Relaxed structures: WMo4

In WMo4, every Mo atom was replaced by Ti, Nb or Ta. Each began in the structure of WMo4, and the atoms and the lattice relaxed within its symmetry.

WMo4 (C2/m), relaxed in r2SCAN (VASP):
{"group": "C2/m", "cell": {"a": 13.019, "b": 4.459, "c": 2.74, "beta": 98.03}, "sites": [["Mo", "4i", 0.1001, 0.5, 0.402], ["Mo", "4i", 0.2001, 0, 0.7999], ["W", "2a", 0, 0, 0]]}

WMo4 (C2/m), relaxed in PBEsol (VASP):
{"group": "C2/m", "cell": {"a": 12.931, "b": 4.43, "c": 2.719, "beta": 98.02}, "sites": [["Mo", "4i", 0.1002, 0.5, 0.4019], ["Mo", "4i", 0.2001, 0, 0.7998], ["W", "2a", 0, 0, 0]]}

WTi4 (C2/m), relaxed in PBEsol (VASP):
{"group": "C2/m", "cell": {"a": 13.183, "b": 4.469, "c": 2.799, "beta": 101.11}, "sites": [["Ti", "4i", 0.0993, 0.5, 0.3807], ["Ti", "4i", 0.1933, 0, 0.9158], ["W", "2a", 0, 0, 0]]}

WNb4 (C2/m), relaxed in r2SCAN (VASP):
{"group": "C2/m", "cell": {"a": 13.472, "b": 4.638, "c": 2.821, "beta": 97.75}, "sites": [["Nb", "4i", 0.0978, 0.5, 0.3938], ["Nb", "4i", 0.1983, 0, 0.7974], ["W", "2a", 0, 0, 0]]}

WNb4 (C2/m), relaxed in PBEsol (VASP):
{"group": "C2/m", "cell": {"a": 13.366, "b": 4.573, "c": 2.811, "beta": 97.97}, "sites": [["Nb", "4i", 0.0979, 0.5, 0.3961], ["Nb", "4i", 0.1985, 0, 0.7981], ["W", "2a", 0, 0, 0]]}

WTa4 (C2/m), relaxed in r2SCAN (VASP):
{"group": "C2/m", "cell": {"a": 13.489, "b": 4.62, "c": 2.852, "beta": 98.08}, "sites": [["Ta", "4i", 0.0982, 0.5, 0.3789], ["Ta", "4i", 0.1985, 0, 0.8036], ["W", "2a", 0, 0, 0]]}

WTa4 (C2/m), relaxed in PBEsol (VASP):
{"group": "C2/m", "cell": {"a": 13.395, "b": 4.593, "c": 2.823, "beta": 98.02}, "sites": [["Ta", "4i", 0.0983, 0.5, 0.3829], ["Ta", "4i", 0.1986, 0, 0.8024], ["W", "2a", 0, 0, 0]]}

WNb4 (C2/m), held on the lattice of WMo4, relaxed in r2SCAN (VASP):
{"group": "C2/m", "cell": {"a": 13.019, "b": 4.459, "c": 2.74, "beta": 98.03}, "sites": [["Nb", "4i", 0.0984, 0.5, 0.3993], ["Nb", "4i", 0.199, 0, 0.7963], ["W", "2a", 0, 0, 0]]}

WNb4 (C2/m), held on the lattice of WMo4, relaxed in PBEsol (VASP):
{"group": "C2/m", "cell": {"a": 12.931, "b": 4.43, "c": 2.719, "beta": 98.02}, "sites": [["Nb", "4i", 0.0985, 0.5, 0.4003], ["Nb", "4i", 0.1991, 0, 0.7969], ["W", "2a", 0, 0, 0]]}
